Ca2MgNi3H9 (P-3m1)

Ca2MgNi3H9 was modelled from CaNiH3 (Pm-3m) by replacing 33.3% of the Ca by Mg in an ordered pattern.

Structure relaxed by PBEsol in the program VASP. Relaxed separately: the machine-learned potential MACE-MPA-0.

Computing times, on virtual CPUs of a shared server
Method | k-points | One run
PBEsol (VASP) | 8×8×6 | 1.8 min on 2 CPUs
SCAN (VASP) | 8×8×6 | 2.4 min on 12 CPUs
MACE-MPA-0 | n/a | under 1 s on 1 CPU
One run is the wall time to compute the 15-atom cell from scratch, at fixed geometry with those k-points, plus any analysis of its bands, orbitals and charges, which differs between methods.

The density of states is a broadened average over interpolated bands, and can be 20% or more from the value at the Fermi level itself. The properties listed below are for a state with no moment on Ni.

Formation energy (eV/atom): PBEsol gives −0.452, MACE-MPA-0 gives −0.426
Volume per atom (Å³): PBEsol gives 8.03, MACE-MPA-0 gives 8.42
Bulk modulus (GPa): MACE-MPA-0 gives 94
Density of states within 0.4 eV of E_F (states/eV per atom): PBEsol gives 0.15

It has no band gap in PBEsol, and the states at the Fermi level are mainly Ni d.

At 0 K, MACE-MPA-0 finds no imaginary vibration in a supercell of 60 atoms.

The crystal is trigonal (P-3m1). Its primitive cell in POSCAR format:
Ca2MgNi3H9
1.0
-3.4153 0 -3.4153
0 3.4153 -3.4153
3.4422 -3.4422 -3.4422
H Mg Ca Ni
9 1 2 3
Direct
0.6674 0.1663 0.1677
0.9993 0.5004 0.499
0.3333 0.8333 0.8333
0.8333 0.3333 0.8333
0.1663 0.6674 0.1677
0.5004 0.9993 0.499
0.8333 0.8333 0.8333
0.1663 0.1663 0.1677
0.5004 0.5004 0.499
0.3333 0.3333 0.8333
0.6667 0.6667 0.1615
0 0 0.5051
0 0 0.993
0.3333 0.3333 0.3333
0.6667 0.6667 0.6737